Computed properties of InGa5As2PSb3 (Cm)

This crystal was modelled from InGa5As3Sb3 (Cm; itself made from GaAs by substitution) by replacing 33.3% of the As by P in an ordered pattern.

PBE: plane-wave DFT (VASP), gave the structure
SevenNet-l3i5: machine-learned potential, relaxed for itself

Computing times, on virtual CPUs of a shared server
Method | k-points | One run
PBE (VASP) | 6×6×2 | not given
r2SCAN (GPAW) | 6×6×2 | 25 min on 8 CPUs
HSE06 (VASP) | 3×3×1 | not given
SevenNet-l3i5 | n/a | under 1 s on 1 CPU
One run is the wall time to compute the 12-atom cell from scratch, at fixed geometry with those k-points, plus any analysis of its bands, orbitals and charges, which differs between methods.

The formation energy's elemental references include orthorhombic P.

The crystal is monoclinic (Cm). Its primitive cell in POSCAR format:
InGa5As2PSb3
1.0
7.0569 -2.1272 0.0036
7.0569 2.1272 0.0036
-5.1268 0 10.8749
Ga P As In Sb
5 1 2 1 3
Direct
0.9906 0.9906 0.9908
0.6644 0.6644 0.8157
0.0113 0.0113 0.5142
0.6619 0.6619 0.3448
0.3268 0.3268 0.1677
0.5118 0.5118 0.6222
0.164 0.164 0.4602
0.8328 0.8328 0.7918
0.3449 0.3449 0.6654
0.8335 0.8335 0.3036
0.4966 0.4966 0.1256
0.1614 0.1614 0.9479

In has 3 As at 2.66 to 2.69 and 1 P at 2.62 Å.

Property | PBE | SevenNet-l3i5
Formation energy (eV/atom) | −0.218 | −0.223
Volume per atom (Å³) | 27.22 | 26.82
Bulk modulus (GPa) | n/a | 45

It has no band gap in PBE.

At 0 K, SevenNet-l3i5 finds no imaginary vibration in a supercell of 48 atoms. Its PBE energy of mixing from InGa5As3Sb3 and InGa5P3Sb3 in the Cm structure is +3 meV/atom.